Magnetic moments of EuZn2GaGe (P4/nmm)

The starting structure is that of EuZn2Ge2 (P4/nmm), with the Ge on one of its sites replaced by Ga.

Method
VASP relaxed the atoms and the lattice in PBE+U, with PBE PAW potentials (Zn, Ga_d, Ge_d, Eu), a 520 eV cutoff, Gaussian smearing of 0.1 eV, U = 6 eV on Eu f and 6×6×3 k-points along the computed cell's own vectors. The spins are collinear and spin–orbit coupling is left out, so no moment has an orbital part. An atom's moment is the part within a sphere round it, so the atoms' moments needn't add up to the cell's. In a test, a search of spin orders like the one below ended with antiparallel spins for three in four known antiferromagnets, and with parallel ones for seven in eight ferromagnets.

Computing times, on virtual CPUs of a shared Intel Xeon server
Method | k-points | Work | Runs | Total CPU time
PBE+U (VASP) | 6×6×3 | 1 cell of 10 atoms, relaxed | 7 | 17 h
A total includes any relaxation, mostly from another method's geometry, and further runs for band edges, spin states, other properties or references, whose cells and meshes can differ.

The PBE+U formation energy is against the pure elements, each relaxed by the same method, and has no fitted corrections. In a test on known compounds, such values lay typically 0.05 eV per atom from measured enthalpies, and over 0.18 in one case of ten. It doesn't show whether the crystal is stable against other compounds.

Structure
The crystal is tetragonal (P4/nmm). Its 10-atom cell in JSON:
{"lattice_angstrom": [[4.2943, 0.0, 0.0], [0.0, 4.2943, 0.0], [0.0, 0.0, 10.9979]], "species": ["Zn", "Zn", "Zn", "Zn", "Ga", "Ga", "Ge", "Ge", "Eu", "Eu"], "fractional": [[0.5, 0.5, 0.5], [0.0, 0.0, 0.5], [0.5, 0.0, 0.1366], [0.0, 0.5, 0.8634], [0.0, 0.0, 0.0], [0.5, 0.5, 0.0], [0.5, 0.0, 0.3648], [0.0, 0.5, 0.6352], [0.0, 0.5, 0.2555], [0.5, 0.0, 0.7445]]}

Spin moments in μB, in the same order of atoms:
PBE+U: −0.01 −0.01 0.00 0.00 −0.01 −0.01 −0.03 −0.03 6.72 6.72

Results
Property | Method and value
Net spin moment of the 10-atom cell | PBE+U gives 14.04 μB
Formation energy | PBE+U gives −0.412 eV/atom
Volume | PBE+U gives 20.28 Å³ per atom

In PBE+U the state given has parallel spins, and no gap or one of under 0.1 eV. Its spins started with sizes of 7 μB on Eu. The crystal was first relaxed from a start with parallel spins, and two other patterns of signs were then tried at that geometry. The first state is the one given. The nearest other had antiparallel spins that cancel, and lay within 1 meV per atom of Eu of it, above or below. So small a difference leaves the true order open. The relaxation kept the symmetry of the atoms and their starting spins. Any distortions of under 0.02 Å were then averaged out.